Relaxed structures from a DFT study of As on Ti's site in Pb2ZrTiO6 (R3m)

They can include metastable forms and reference structures, such as a clean host or a free molecule. Learned potentials proposed many of the starting structures, and made any amorphous part.

A periodic cell (1 As, 36 O, 12 Pb, 5 Ti and 6 Zr atoms, net moment 1 μB), relaxed in HSE06:
60
Lattice="5.7339 -6.621 -4.7477 -2.867 8.2762 -4.7477 5.7339 6.621 4.7477" pbc="T T T"
O 4.223 2.486 -7.701
Pb 2.854 4.834 -7.13
As 2.902 1.517 -6.217
O 5.724 -1.659 -5.319
O 4.269 0.831 -5.297
O 2.796 3.324 -5.268
O 1.426 5.822 -5.298
O 4.316 5.775 -5.311
O 7.169 5.848 -5.297
Pb 5.704 -6.542 -4.739
Pb 0.069 3.335 -4.744
Pb 5.788 3.303 -4.745
Zr 2.898 4.953 -3.858
Zr 8.637 4.963 -3.863
Zr 5.738 -0.027 -3.849
O 7.126 8.985 -2.986
O 4.196 -0.858 -2.871
O 7.248 -0.892 -2.884
O 5.792 1.75 -2.9
O 4.386 4.072 -2.854
O 7.075 4.129 -2.899
O 1.328 4.159 -2.866
O 2.86 6.718 -2.873
O 1.485 9.01 -2.87
O 4.157 9.077 -2.879
O 8.621 6.696 -2.788
Pb 2.841 1.654 -2.416
Pb 8.557 1.672 -2.429
Pb 0.163 6.628 -2.44
Pb 5.765 6.662 -2.447
Ti 8.586 -1.651 -1.476
Ti 2.883 -1.646 -1.479
Ti -0.012 3.323 -1.483
Ti 5.717 3.345 -1.499
Ti 2.894 8.303 -1.487
O 2.877 0.006 -0.593
O 8.524 0.005 -0.608
O 1.453 2.514 -0.589
O 4.339 2.473 -0.582
O 7.18 2.526 -0.613
O 10.066 2.454 -0.572
O 5.729 4.969 -0.572
O 1.448 7.432 -0.576
O 7.244 7.387 -0.56
O 4.326 7.487 -0.584
O 2.818 9.935 -0.556
O 4.315 12.411 -0.554
Pb 5.703 -0.015 -0.015
Pb 2.849 4.971 0
Pb 8.594 4.956 0.013
Zr 2.9 1.681 0.871
Zr 8.527 1.678 0.857
Zr 5.721 6.625 0.891
O 2.906 3.424 1.873
O 8.618 3.404 1.887
O 7.22 5.704 1.877
O 4.219 5.764 1.874
O 5.82 8.384 1.853
O 4.37 10.669 1.883
Pb 5.73 3.412 2.357

A periodic cell (1 As, 36 O, 12 Pb, 5 Ti and 6 Zr atoms, charge -1), relaxed in HSE06:
60
Lattice="5.7339 -6.621 -4.7477 -2.867 8.2762 -4.7477 5.7339 6.621 4.7477" pbc="T T T"
O 4.105 2.75 -7.911
Pb 2.885 4.693 -7.178
As 2.93 1.29 -6.204
O 4.274 0.523 -5.26
O 4.335 5.793 -5.275
O 7.165 5.864 -5.291
O 5.764 -1.746 -5.228
O 2.49 3.64 -5.224
O 1.359 6.09 -5.1
Pb 0.162 3.396 -4.794
Pb 2.906 -1.686 -4.709
Pb 5.867 3.296 -4.735
Zr 8.669 4.925 -3.877
Zr 5.74 -0.058 -3.834
Zr 2.927 5 -3.838
O 6.978 8.814 -3.036
O 7.286 -0.905 -2.883
O 5.863 1.736 -2.935
O 0.215 1.775 -2.945
O 7.029 4.169 -2.914
O 1.41 8.958 -2.875
O 4.101 9.156 -2.855
O 4.198 -0.845 -2.803
O 4.357 4.026 -2.844
O 1.257 4.322 -2.838
O 8.678 6.64 -2.781
O 2.907 6.788 -2.833
Pb 0.237 6.591 -2.481
Pb 5.768 6.702 -2.515
Pb 8.559 1.637 -2.415
Pb 2.849 1.657 -2.449
Ti 8.567 -1.643 -1.477
Ti 0.022 3.342 -1.488
Ti 5.723 3.366 -1.5
Ti 2.901 8.297 -1.491
Ti 2.906 -1.614 -1.446
O 2.78 0.084 -0.65
O 1.575 2.615 -0.704
O 8.468 0.017 -0.623
O 4.392 2.395 -0.62
O 7.23 2.561 -0.628
O 7.257 7.128 -0.589
O 1.463 7.385 -0.576
O 4.354 7.529 -0.587
O 10.165 2.352 -0.531
O 5.641 4.907 -0.528
O 2.714 9.92 -0.519
O 4.309 12.373 -0.535
Pb 5.658 -0.008 -0.035
Pb 11.384 0.132 -0.031
Pb 2.85 4.988 -0.008
Zr 2.925 1.718 0.821
Zr 8.496 1.69 0.875
Zr 5.734 6.633 0.871
O 2.968 3.451 1.857
O 7.19 5.623 1.858
O 4.236 5.815 1.899
O 8.724 3.351 1.987
O 4.32 10.628 1.958
Pb 5.719 3.507 2.351

A periodic cell (1 As, 36 O, 12 Pb, 5 Ti and 6 Zr atoms, net moment 1 μB), relaxed in HSE06:
60
Lattice="5.7339 -6.621 -4.7477 -2.867 8.2762 -4.7477 5.7339 6.621 4.7477" pbc="T T T"
Pb 2.883 1.677 -9.434
O 4.274 2.461 -7.68
As 2.863 1.645 -6.155
O 5.704 -1.647 -5.331
O 4.255 0.845 -5.282
O 2.857 3.261 -5.276
O 1.431 5.775 -5.328
O 4.307 5.761 -5.333
O 7.152 5.786 -5.328
Pb 2.881 -1.647 -4.745
Pb -0.002 3.326 -4.734
Pb 5.743 3.316 -4.745
Zr 8.606 4.945 -3.877
Zr 5.749 -0.002 -3.848
Zr 2.868 4.978 -3.849
O 4.22 -0.89 -2.879
O 7.243 -0.896 -2.885
O 5.729 1.748 -2.88
O 1.34 4.108 -2.872
O 4.384 4.093 -2.878
O 7.077 4.073 -2.892
O 2.877 6.714 -2.879
O 8.6 6.665 -2.89
O 1.528 9.039 -2.885
O 4.201 9.052 -2.885
O 7.189 9.064 -2.914
Pb 5.745 -3.319 -2.411
Pb 2.89 1.672 -2.415
Pb 8.63 1.681 -2.41
Pb -0.008 6.663 -2.419
Pb 5.748 6.666 -2.419
Ti 2.88 -1.65 -1.486
Ti 8.602 -1.659 -1.479
Ti 0.008 3.322 -1.484
Ti 5.745 3.338 -1.499
Ti 2.871 8.284 -1.493
O 2.89 -0.003 -0.596
O 8.562 -0.013 -0.591
O 1.435 2.513 -0.579
O 4.32 2.494 -0.595
O 7.156 2.497 -0.593
O 10.039 2.487 -0.579
O 5.746 4.981 -0.586
O 1.43 7.445 -0.583
O 4.306 7.459 -0.58
O 2.86 9.918 -0.59
O 4.318 12.4 -0.577
O 7.212 7.465 -0.533
Pb 5.745 0.009 -0.012
Pb 2.876 4.983 -0.007
Zr 2.916 1.684 0.867
Zr 8.569 1.675 0.865
Zr 5.731 6.626 0.905
O 2.887 3.426 1.857
O 8.591 3.412 1.866
O 7.241 5.729 1.877
O 4.217 5.751 1.871
O 5.737 8.376 1.875
O 4.373 10.685 1.866
Pb 5.757 3.363 2.335

A periodic cell (1 As, 36 O, 12 Pb, 5 Ti and 6 Zr atoms, charge +1), relaxed in DD-RSH-CAM:
60
Lattice="5.7339 -6.621 -4.7477 -2.867 8.2762 -4.7477 5.7339 6.621 4.7477" pbc="T T T"
O 4.148 2.399 -7.581
As 2.868 1.657 -6.362
O 4.202 0.887 -5.424
O 2.865 3.203 -5.431
O 5.727 -1.654 -5.334
O 1.425 5.785 -5.336
O 4.313 5.776 -5.329
O 7.168 5.826 -5.306
Pb 2.869 -1.632 -4.742
Pb 0.012 3.302 -4.738
Pb 5.729 3.305 -4.734
Pb 2.873 8.294 -4.717
Zr 5.747 -0.001 -3.855
Zr 2.866 4.969 -3.86
Zr 8.607 4.987 -3.83
O 4.212 -0.866 -2.884
O 7.237 -0.871 -2.875
O 5.725 1.757 -2.88
O 1.354 4.077 -2.883
O 4.375 4.076 -2.883
O 7.093 4.102 -2.868
O 2.864 6.694 -2.882
O 1.504 9.047 -2.869
O 4.225 9.049 -2.87
O 8.601 6.803 -2.83
O 7.319 9.016 -2.831
Pb 5.742 -3.271 -2.405
Pb 2.888 1.673 -2.41
Pb 8.609 1.679 -2.377
Pb 0.045 6.621 -2.397
Pb 5.702 6.601 -2.406
Ti 8.608 -1.66 -1.463
Ti 2.873 -1.647 -1.483
Ti 0.007 3.311 -1.486
Ti 5.738 3.301 -1.476
Ti 2.87 8.305 -1.467
O 7.263 7.504 -0.678
O 2.84 -0.009 -0.566
O 8.619 -0.015 -0.561
O 1.406 2.47 -0.56
O 4.305 2.48 -0.557
O 7.161 2.479 -0.558
O 10.063 2.458 -0.564
O 5.738 4.966 -0.593
O 1.433 7.463 -0.577
O 4.298 7.46 -0.584
O 2.87 9.935 -0.556
O 4.299 12.447 -0.565
Pb 2.875 4.964 0.027
Zr 2.861 1.652 0.905
Zr 8.619 1.651 0.91
Zr 5.729 6.62 0.881
O 2.86 3.401 1.877
O 8.603 3.394 1.874
O 4.235 5.746 1.869
O 7.244 5.739 1.859
O 5.735 8.371 1.86
O 4.371 10.717 1.881
Pb 5.759 3.344 2.368
Pb 5.748 6.639 4.657

A periodic cell (1 As, 36 O, 12 Pb, 5 Ti and 6 Zr atoms, net moment 1 μB), relaxed in DD-RSH-CAM:
60
Lattice="5.7339 -6.621 -4.7477 -2.867 8.2762 -4.7477 5.7339 6.621 4.7477" pbc="T T T"
O 4.257 2.463 -7.729
Pb 2.85 4.796 -7.105
As 2.9 1.485 -6.183
O 5.761 -1.655 -5.332
O 4.248 0.797 -5.293
O 2.83 3.314 -5.265
O 1.41 5.793 -5.311
O 4.301 5.797 -5.321
O 7.15 5.83 -5.306
Pb 5.71 -6.52 -4.704
Pb 0.067 3.339 -4.723
Pb 5.803 3.295 -4.729
Pb 2.83 8.246 -4.746
Zr 2.907 4.95 -3.854
Zr 8.637 4.975 -3.853
Zr 5.739 -0.032 -3.841
O 7.145 9.044 -3.005
O 4.212 -0.891 -2.878
O 7.266 -0.867 -2.893
O 5.756 1.748 -2.908
O 1.347 4.131 -2.875
O 4.417 4.107 -2.863
O 7.1 4.094 -2.906
O 2.819 6.714 -2.875
O 1.511 9.038 -2.878
O 4.176 9.035 -2.882
O 8.58 6.706 -2.773
Pb 2.836 1.641 -2.393
Pb 8.552 1.671 -2.401
Pb 0.182 6.626 -2.422
Pb 5.749 6.662 -2.414
Ti 2.886 -1.651 -1.484
Ti 8.577 -1.649 -1.477
Ti -0.011 3.327 -1.49
Ti 5.718 3.349 -1.503
Ti 2.895 8.315 -1.49
O 2.917 0.003 -0.612
O 8.535 0.004 -0.619
O 1.435 2.496 -0.603
O 4.322 2.503 -0.602
O 7.161 2.506 -0.622
O 10.047 2.491 -0.599
O 5.753 4.974 -0.585
O 7.237 7.41 -0.566
O 1.439 7.462 -0.588
O 4.313 7.474 -0.594
O 2.843 9.939 -0.564
O 4.3 12.434 -0.564
Pb 8.594 4.943 0.036
Pb 2.847 4.963 0.023
Zr 2.911 1.684 0.873
Zr 8.517 1.678 0.859
Zr 5.713 6.621 0.902
O 5.782 8.385 1.846
O 2.873 3.429 1.866
O 8.572 3.409 1.877
O 4.234 5.738 1.872
O 7.237 5.739 1.87
O 4.393 10.705 1.865
Pb 5.725 3.418 2.388

A periodic cell (1 As, 36 O, 12 Pb, 5 Ti and 6 Zr atoms, charge -1), relaxed in DD-RSH-CAM:
60
Lattice="5.7339 -6.621 -4.7477 -2.867 8.2762 -4.7477 5.7339 6.621 4.7477" pbc="T T T"
O 4.128 2.751 -7.926
Pb 2.903 4.619 -7.179
As 2.944 1.245 -6.183
O 4.31 5.846 -5.28
O 7.138 5.824 -5.313
O 5.831 -1.739 -5.247
O 4.197 0.415 -5.225
O 2.533 3.636 -5.193
O 1.316 6.046 -5.097
Pb 0.213 3.405 -4.774
Pb 2.769 8.24 -4.767
Pb 2.884 -1.694 -4.676
Pb 5.903 3.27 -4.724
Zr 8.686 4.922 -3.868
Zr 5.733 -0.074 -3.829
Zr 2.968 5.001 -3.838
O 0.169 1.785 -2.951
O 7.012 8.908 -3.035
O 7.316 -0.849 -2.886
O 5.792 1.719 -2.946
O 4.411 4.068 -2.85
O 7.078 4.089 -2.927
O 1.457 9.018 -2.885
O 4.139 9.056 -2.866
O 4.218 -0.914 -2.799
O 1.288 4.298 -2.844
O 8.587 6.635 -2.772
O 2.798 6.775 -2.823
Pb 0.305 6.528 -2.477
Pb 5.768 6.769 -2.483
Pb 2.847 1.649 -2.424
Pb 8.543 1.632 -2.392
Ti 8.559 -1.644 -1.479
Ti 0.028 3.339 -1.495
Ti 5.724 3.378 -1.509
Ti 2.89 8.313 -1.489
Ti 2.906 -1.62 -1.448
O 2.848 0.09 -0.658
O 1.55 2.578 -0.723
O 8.525 0.015 -0.633
O 10.147 2.393 -0.554
O 4.365 2.46 -0.628
O 7.198 2.507 -0.639
O 5.714 4.919 -0.552
O 7.222 7.199 -0.605
O 1.439 7.431 -0.569
O 4.322 7.489 -0.599
O 2.754 9.923 -0.54
O 4.269 12.425 -0.549
Pb 11.366 0.156 -0.013
Pb 2.845 4.993 0.009
Zr 2.943 1.727 0.818
Zr 8.47 1.698 0.878
Zr 5.725 6.641 0.867
O 2.891 3.466 1.845
O 7.212 5.698 1.854
O 4.269 5.761 1.888
O 4.367 10.689 1.944
O 8.628 3.362 1.984
Pb 5.716 3.543 2.377

A periodic cell (1 As, 36 O, 12 Pb, 5 Ti and 6 Zr atoms, net moment 1 μB), relaxed in DD-RSH-CAM:
60
Lattice="5.7339 -6.621 -4.7477 -2.867 8.2762 -4.7477 5.7339 6.621 4.7477" pbc="T T T"
Pb 2.878 1.676 -9.349
O 4.301 2.474 -7.7
As 2.864 1.649 -6.048
O 5.702 -1.635 -5.348
O 4.233 0.858 -5.258
O 1.437 5.76 -5.343
O 4.301 5.75 -5.347
O 7.143 5.772 -5.34
O 2.867 3.231 -5.247
Pb 2.881 -1.677 -4.727
Pb -0.021 3.337 -4.723
Pb 5.755 3.318 -4.729
Zr 8.602 4.939 -3.881
Zr 5.758 -0.01 -3.842
Zr 2.868 4.988 -3.844
O 4.234 -0.914 -2.89
O 7.238 -0.91 -2.892
O 5.723 1.743 -2.888
O 1.332 4.121 -2.886
O 4.393 4.11 -2.886
O 7.077 4.06 -2.902
O 8.603 6.644 -2.919
O 2.871 6.714 -2.885
O 1.538 9.041 -2.897
O 4.196 9.041 -2.897
O 7.169 9.077 -2.939
Pb 5.744 -3.318 -2.41
Pb 2.875 1.665 -2.38
Pb 8.637 1.683 -2.389
Pb -0.006 6.665 -2.406
Pb 5.746 6.68 -2.399
Ti 2.882 -1.655 -1.495
Ti 8.602 -1.664 -1.485
Ti 0.006 3.325 -1.492
Ti 5.745 3.346 -1.51
Ti 2.871 8.285 -1.501
O 2.918 -0.011 -0.609
O 8.551 -0.018 -0.604
O 1.441 2.535 -0.594
O 4.321 2.508 -0.609
O 7.151 2.501 -0.607
O 10.027 2.512 -0.594
O 5.758 4.989 -0.593
O 1.422 7.452 -0.596
O 4.312 7.46 -0.592
O 2.865 9.912 -0.605
O 4.332 12.387 -0.589
O 7.23 7.484 -0.508
Pb 5.739 0.011 -0.006
Pb 2.869 4.97 -0.001
Zr 2.924 1.689 0.868
Zr 8.559 1.67 0.862
Zr 5.721 6.621 0.923
O 2.889 3.435 1.843
O 8.576 3.418 1.847
O 4.379 10.681 1.848
O 7.244 5.734 1.873
O 4.213 5.75 1.87
O 5.733 8.379 1.869
Pb 5.764 3.364 2.364

A periodic cell (36 O, 12 Pb, 6 Ti and 6 Zr atoms), relaxed in HSE06:
60
Lattice="5.7339 -6.621 -4.7477 -2.867 8.2762 -4.7477 5.7339 6.621 4.7477" pbc="T T T"
O 4.161 2.5 -7.613
Ti 2.909 1.637 -6.227
O 5.716 -1.665 -5.304
O 4.296 0.875 -5.293
O 2.784 3.317 -5.321
O 1.43 5.839 -5.3
O 4.321 5.77 -5.307
O 7.167 5.829 -5.312
Pb 0.063 3.322 -4.736
Pb 5.829 3.305 -4.75
Pb 2.842 8.275 -4.735
Zr 5.727 -0.002 -3.86
Zr 2.915 4.952 -3.856
Zr 8.641 4.977 -3.853
O 7.24 -0.893 -2.868
O 4.186 -0.823 -2.855
O 5.839 1.752 -2.875
O 7.072 4.149 -2.877
O 1.329 4.159 -2.873
O 2.857 6.71 -2.868
O 8.6 6.728 -2.863
O 1.453 8.988 -2.863
O 7.19 9.016 -2.872
O 4.169 9.083 -2.858
O 4.366 4.025 -2.848
Pb 5.727 -3.368 -2.416
Pb 2.831 1.655 -2.403
Pb 8.535 1.672 -2.411
Pb 0.178 6.623 -2.429
Pb 5.842 6.647 -2.428
Ti 2.886 -1.653 -1.476
Ti 8.588 -1.65 -1.475
Ti -0.021 3.313 -1.468
Ti 5.716 3.323 -1.478
Ti 2.901 8.301 -1.472
O 2.811 0 -0.57
O 8.555 -0.001 -0.57
O 1.456 2.526 -0.573
O 7.195 2.528 -0.573
O 5.715 4.958 -0.572
O 1.454 7.408 -0.57
O 7.194 7.413 -0.572
O 4.306 7.489 -0.557
O 4.315 12.383 -0.568
O 4.341 2.445 -0.55
O 10.08 2.443 -0.545
O 2.785 9.919 -0.545
Pb 11.438 0.028 0.007
Pb 2.845 4.976 0.011
Pb 8.585 4.976 0.01
Zr 2.857 1.657 0.893
Zr 8.575 1.657 0.894
Zr 5.721 6.632 0.885
O 2.886 3.407 1.881
O 8.654 3.411 1.884
O 4.219 5.747 1.883
O 7.209 5.685 1.867
O 5.827 8.377 1.875
O 4.361 10.658 1.897
Pb 5.725 3.418 2.344

A periodic cell (36 O, 12 Pb, 6 Ti and 6 Zr atoms), relaxed in DD-RSH-CAM:
60
Lattice="5.7339 -6.621 -4.7477 -2.867 8.2762 -4.7477 5.7339 6.621 4.7477" pbc="T T T"
Pb 2.841 1.689 -9.467
O 4.18 2.476 -7.612
Pb 2.889 4.897 -7.144
Ti 2.93 1.63 -6.226
O 5.769 -1.663 -5.323
O 4.28 0.854 -5.288
O 2.829 3.318 -5.331
O 1.414 5.813 -5.311
O 4.313 5.799 -5.321
O 7.16 5.809 -5.321
Pb 0.079 3.332 -4.718
Pb 5.865 3.288 -4.732
Pb 2.849 8.272 -4.716
Zr 5.733 -0.011 -3.86
Zr 2.945 4.947 -3.858
Zr 8.659 4.98 -3.846
O 4.204 -0.855 -2.864
O 7.271 -0.864 -2.88
O 5.818 1.747 -2.885
O 1.359 4.14 -2.888
O 4.411 4.054 -2.858
O 7.114 4.103 -2.889
O 2.811 6.707 -2.882
O 8.577 6.735 -2.865
O 1.49 9.03 -2.871
O 4.197 9.039 -2.866
O 7.21 9.047 -2.89
Pb 2.843 1.641 -2.373
Pb 8.509 1.671 -2.395
Pb 0.232 6.574 -2.417
Pb 5.842 6.681 -2.4
Ti 2.899 -1.659 -1.481
Ti 8.598 -1.646 -1.48
Ti -0.017 3.302 -1.471
Ti 5.72 3.332 -1.483
Ti 2.906 8.314 -1.474
O 2.856 0 -0.582
O 8.588 -0.003 -0.586
O 1.444 2.495 -0.586
O 4.33 2.479 -0.568
O 7.182 2.498 -0.586
O 10.069 2.477 -0.559
O 5.76 4.956 -0.579
O 1.451 7.442 -0.579
O 7.184 7.446 -0.583
O 4.3 7.464 -0.573
O 2.824 9.919 -0.553
O 4.306 12.417 -0.578
Pb 2.852 4.966 0.03
Pb 8.577 4.981 0.03
Zr 2.871 1.65 0.894
Zr 8.575 1.665 0.893
Zr 5.721 6.643 0.885
O 2.854 3.406 1.871
O 8.603 3.416 1.878
O 4.246 5.708 1.872
O 7.229 5.725 1.857
O 5.798 8.386 1.87
O 4.4 10.7 1.889
Pb 5.733 3.44 2.367
